Crystal record: MnCo2Pt5 (Fmm2)

This crystal was built from MnCo2Ni5 (Fmm2) by replacing Ni by Pt.

Method
VASP relaxed the cell in r2SCAN, with PBE PAW potentials (Mn_pv, Co, Pt), a 500 eV cutoff, Gaussian smearing of 0.1 eV. That geometry also served for MGGAC (VASP). A copy was also relaxed with PBEsol (VASP) and the machine-learned potential MACE-MPA-0.

Computing times, on virtual CPUs of a shared Intel Xeon server
Method | k-points | One run
r2SCAN (VASP) | 10×10×10 | not given
PBEsol (VASP) | 10×10×10 | not given
MGGAC (VASP) | 10×10×10 | not given
MACE-MPA-0 | n/a | under 1 s on 1 CPU
PBEsol+DMFT (w2dynamics) | 8×8×8 | 17 min on 8 CPUs
One run is the wall time to compute the 8-atom cell from scratch, at fixed geometry with those k-points, plus any analysis of its bands, orbitals and charges, which differs between methods. DMFT's k-points and times are for primitive cells, which can have fewer atoms, and one run covers its bands and all the iterations of its loop.

r2SCAN tends to overstate a metal's moments. The formation energy's elemental references include antiferromagnetic fcc Mn. MGGAC is a meta-GGA whose exchange comes from a model hole and depends on the kinetic energy density alone. The density of states is a broadened average over interpolated bands, and can be 20% or more from the value at the Fermi level itself. Bulk MnCo2Pt5 was computed with parallel spins. At its relaxed geometry under PBEsol, one antiparallel start ends about 95 meV per magnetic atom higher, and no other order was tried.

Structure
The crystal is orthorhombic, Fmm2 (No. 42), with a = 5.458 Å, b = 8.920 Å, c = 9.433 Å. Its sites are Mn 4a (0, 0, 0.000); Co 8c (0, 0.247, 0.332); Pt 4a (0, 0, 0.500), 8b (1/4, 1/4, 0.078), 8d (0.251, 0, 0.255).

Properties
Property | r2SCAN | PBEsol | MACE-MPA-0 | MGGAC
Formation energy (eV/atom) | −0.273 | −0.112 | −0.144 | n/a
Spin moment per atom (μB) | 1.24 | 1.18 | n/a | 1.24
Volume per atom (Å³) | 14.35 | 13.86 | 14.53 | n/a
Bulk modulus (GPa) | n/a | n/a | 212 | n/a
Density of states within 0.4 eV of E_F (states/eV per atom) | 0.71 | 1.08 | n/a | 0.63

It has no band gap in r2SCAN, and the states at the Fermi level are mainly Pt d and Co d. Dynamical mean-field theory (PBEsol+DMFT in w2dynamics; U = 7.3 eV and J = 0.88 eV on Co d; U = 6 eV and J = 0.76 eV on Mn d) describes the paramagnet at 600 K. Such results depend on U and J. The paramagnet is a metal whose carriers scatter off the localised d electrons of Mn, so no mass enhancement is given. It has unscreened d moments of up to 4.0 μB.

Stability
At 0 K, MACE-MPA-0 finds no imaginary vibration in a supercell of 64 atoms.